Crystal record: BaSrTaNbO7 (P1)

BaSrTaNbO7 was modelled from Sr2Nb2O7 (C2/m) by replacing 50% of the Nb by Ta in an ordered pattern, then replacing 50% of the Sr by Ba in an ordered pattern.

Method
We optimised the atoms and lattice with plane-wave r2SCAN in our DFT code. We then ran the hybrid HSE06 (VASP) on the result. For comparison we relaxed it with PBEsol (our DFT code).

Computing times, on virtual CPUs of a shared Intel Xeon server
Method | k-points | One run
r2SCAN (our DFT code) | 5×5×5 | 3.9 min on 2 CPUs
PBEsol (our DFT code) | 5×5×5 | 6.6 min on 1 CPU
r2SCAN (our DFT code, second run) | 5×5×5 | 3.7 min on 1 CPU
DSH+SOC (our DFT code) | 3×3×3 | 14 min on 4 CPUs
HSE06 (VASP) | 3×3×3 | not given
One run is the wall time to compute the 11-atom cell from scratch, at fixed geometry with those k-points, plus any analysis of its bands, orbitals and charges, which differs between methods. One run of DSH+SOC (our DFT code) leaves out the run for its permittivity.

Structure
The crystal is triclinic (P1). Its primitive cell in POSCAR format:
BaSrTaNbO7
1.0
6.4006 0.1286 0.0211
-2.3692 5.9159 0.0109
-0.6685 -1.0118 5.4617
O Ba Sr Ta Nb
7 1 1 1 1
Direct
0.9831 0.0124 0.4719
0.3917 0.4008 0.7144
0.5661 0.5684 0.319
0.0996 0.3944 0.2145
0.9312 0.6347 0.7633
0.6277 0.8977 0.7918
0.3775 0.0755 0.2341
0.6945 0.3067 0.9989
0.313 0.6897 0.0014
0.2457 0.2505 0.4005
0.7699 0.7692 0.5901

Stability
At 0 K, r2SCAN finds no imaginary vibration at the zone centre. Its r2SCAN energy of mixing from Sr2TaNbO7 and Ba2TaNbO7 in the Cm structure is +13 meV/atom.

Properties
Band gap (eV): r2SCAN gives 4.83, HSE06 gives 5.87, PBEsol gives 4.05
Formation energy (eV/atom): r2SCAN gives −3.136, PBEsol gives −2.947
Volume per atom (Å³): r2SCAN gives 18.97, PBEsol gives 18.54
Mean static permittivity: r2SCAN gives 13.8, PBEsol gives 11.7

In r2SCAN the gap is indirect; the valence edge is mainly O p; the conduction edge is mainly Nb d and Ta d. The hybrid DSH+SOC in our DFT code disagrees on the band gap, giving 7.64 eV.